Relaxed structures: Al2Pd3

Films of Al2Pd3 with (110) faces were cut to different thicknesses. Each has the bulk's composition, and bare surfaces. The in-plane lattice was held at the bulk's, and all atoms relaxed.

Al2Pd3 (I4/mmm), relaxed in PBE (VASP):
{"group": "I4/mmm", "cell": {"a": 3.081, "c": 15.472}, "sites": [["Al", "4e", 0, 0, 0.3974], ["Pd", "2a", 0, 0, 0], ["Pd", "4e", 0, 0, 0.1885]]}

The (110) surface of Al2Pd3 (I4/mmm), 4.4 Å film, relaxed in PBE (VASP):
10
Lattice="8.0369 0.0004 0 -1.1811 4.1937 0 0 0 15.1785" pbc="T T F"
Al 5.609 2.711 6.509
Al 0.656 3.579 6.509
Pd 4.943 0.261 6.558
Pd -0.295 1.048 6.559
Pd 2.503 1.837 6.558
Pd 4.353 2.357 8.62
Pd -0.886 3.145 8.619
Pd 1.913 3.933 8.62
Al 6.2 0.615 8.67
Al 1.246 1.483 8.67

The (110) surface of Al2Pd3 (I4/mmm), 6.5 Å film, relaxed in PBE (VASP):
15
Lattice="8.0369 0.0004 0 -1.1811 4.1937 0 0 0 17.357" pbc="T T F"
Al 5.615 2.713 6.473
Al 0.65 3.578 6.473
Pd 4.949 0.262 6.58
Pd -0.295 1.048 6.614
Pd 2.497 1.835 6.58
Al 6.222 0.621 8.678
Al 1.224 1.476 8.678
Pd 4.342 2.354 8.678
Pd -0.886 3.145 8.678
Pd 1.923 3.936 8.678
Pd -0.295 1.048 10.743
Pd 4.949 0.262 10.777
Pd 2.497 1.835 10.777
Al 5.615 2.713 10.883
Al 0.65 3.578 10.883

The (110) surface of Al2Pd3 (I4/mmm), 8.7 Å film, relaxed in PBE (VASP):
20
Lattice="8.0369 0.0004 0 -1.1811 4.1937 0 0 0 19.5354" pbc="T T F"
Al 5.629 2.717 6.466
Al 0.637 3.574 6.466
Pd 4.941 0.26 6.59
Pd -0.295 1.048 6.62
Pd 2.506 1.837 6.59
Al 6.225 0.622 8.657
Al 1.221 1.476 8.657
Pd 4.349 2.356 8.703
Pd -0.886 3.145 8.748
Pd 1.916 3.935 8.703
Pd 4.939 0.26 10.833
Pd -0.295 1.048 10.788
Pd 2.507 1.838 10.833
Al 5.635 2.719 10.879
Al 0.631 3.572 10.879
Pd 4.35 2.357 12.945
Pd -0.886 3.145 12.915
Pd 1.915 3.934 12.945
Al 6.219 0.62 13.069
Al 1.227 1.477 13.069
